Relaxed structures: ScInN2

One point defect at a time was put into ScInN2: Sc vacancy; In-on-Sc antisite; F interstitial. The perfect cell has 32 atoms. Its lattice was held, and the atoms relaxed.

A neutral Sc vacancy in ScInN2 (P-4m2), 32-atom cell, spin-polarized, relaxed in r2SCAN:
{"group": "I-42m", "cell": {"a": 9.921, "c": 9.738}, "sites": [["In", "16j", 0.0046, 0.2513, 0.2533], ["N", "8i", 0.1262, 0.1262, 0.3854], ["N", "8i", 0.1394, 0.1394, 0.862], ["N", "16j", 0.1236, 0.3758, 0.119], ["Sc", "2b", 0, 0, 0.5], ["Sc", "4c", 0, 0.5, 0], ["Sc", "8i", 0.2497, 0.2497, 0.0049]]}

A neutral Sc vacancy in ScInN2 (P-4m2), 32-atom cell, spin-polarized, relaxed in PBEsol:
{"group": "I-42m", "cell": {"a": 9.89, "c": 9.681}, "sites": [["In", "16j", 0.0039, 0.2511, 0.2536], ["N", "8i", 0.1263, 0.1263, 0.386], ["N", "8i", 0.1397, 0.1397, 0.8622], ["N", "16j", 0.123, 0.3754, 0.1184], ["Sc", "2b", 0, 0, 0.5], ["Sc", "4c", 0, 0.5, 0], ["Sc", "8i", 0.2495, 0.2495, 0.0046]]}

A neutral In-on-Sc antisite in ScInN2 (P-4m2), 32-atom cell, relaxed in r2SCAN:
{"group": "I-42m", "cell": {"a": 9.921, "c": 9.738}, "sites": [["In", "2a", 0, 0, 0], ["In", "16j", 0.0005, 0.2509, 0.2517], ["N", "8i", 0.1252, 0.1252, 0.3822], ["N", "8i", 0.128, 0.128, 0.8767], ["N", "16j", 0.1242, 0.3746, 0.1184], ["Sc", "2b", 0, 0, 0.5], ["Sc", "4c", 0, 0.5, 0], ["Sc", "8i", 0.2499, 0.2499, 0.0006]]}

A neutral In-on-Sc antisite in ScInN2 (P-4m2), 32-atom cell, relaxed in PBEsol:
{"group": "I-42m", "cell": {"a": 9.89, "c": 9.681}, "sites": [["In", "2a", 0, 0, 0], ["In", "16j", 0.0004, 0.251, 0.252], ["N", "8i", 0.1253, 0.1253, 0.3829], ["N", "8i", 0.1282, 0.1282, 0.8767], ["N", "16j", 0.124, 0.3744, 0.1179], ["Sc", "2b", 0, 0, 0.5], ["Sc", "4c", 0, 0.5, 0], ["Sc", "8i", 0.2499, 0.2499, 0.0007]]}

A neutral F interstitial in ScInN2 (P-4m2), 32-atom cell, relaxed in r2SCAN:
{"group": "Fmm2", "cell": {"a": 14.03, "b": 14.03, "c": 9.738}, "sites": [["F", "4a", 0, 0, 0.9911], ["In", "8d", 0.1255, 0, 0.6127], ["In", "8d", 0.1271, 0, 0.1226], ["In", "16e", 0.1251, 0.2484, 0.6202], ["N", "4a", 0, 0, 0.2597], ["N", "4a", 0, 0, 0.7345], ["N", "8b", 0.25, 0.25, 0.2496], ["N", "8c", 0, 0.2477, 0.7507], ["N", "8d", 0.2468, 0, 0.7505], ["N", "16e", 0.1253, 0.1259, 0.4858], ["N", "16e", 0.1298, 0.1291, 0.9896], ["Sc", "8c", 0, 0.1204, 0.8708], ["Sc", "8c", 0, 0.1266, 0.3692], ["Sc", "16e", 0.2498, 0.1259, 0.3682]]}

A neutral F interstitial in ScInN2 (P-4m2), 32-atom cell, relaxed in PBEsol:
{"group": "Fmm2", "cell": {"a": 13.987, "b": 13.987, "c": 9.681}, "sites": [["F", "4a", 0, 0, 0.9906], ["In", "8d", 0.1254, 0, 0.612], ["In", "8d", 0.1278, 0, 0.1237], ["In", "16e", 0.125, 0.2485, 0.6202], ["N", "4a", 0, 0, 0.2601], ["N", "4a", 0, 0, 0.7344], ["N", "8b", 0.25, 0.25, 0.2501], ["N", "8c", 0, 0.2477, 0.7511], ["N", "8d", 0.2461, 0, 0.7515], ["N", "16e", 0.1254, 0.1261, 0.485], ["N", "16e", 0.1296, 0.1288, 0.9895], ["Sc", "8c", 0, 0.1203, 0.8704], ["Sc", "8c", 0, 0.1267, 0.369], ["Sc", "16e", 0.25, 0.1259, 0.8683]]}
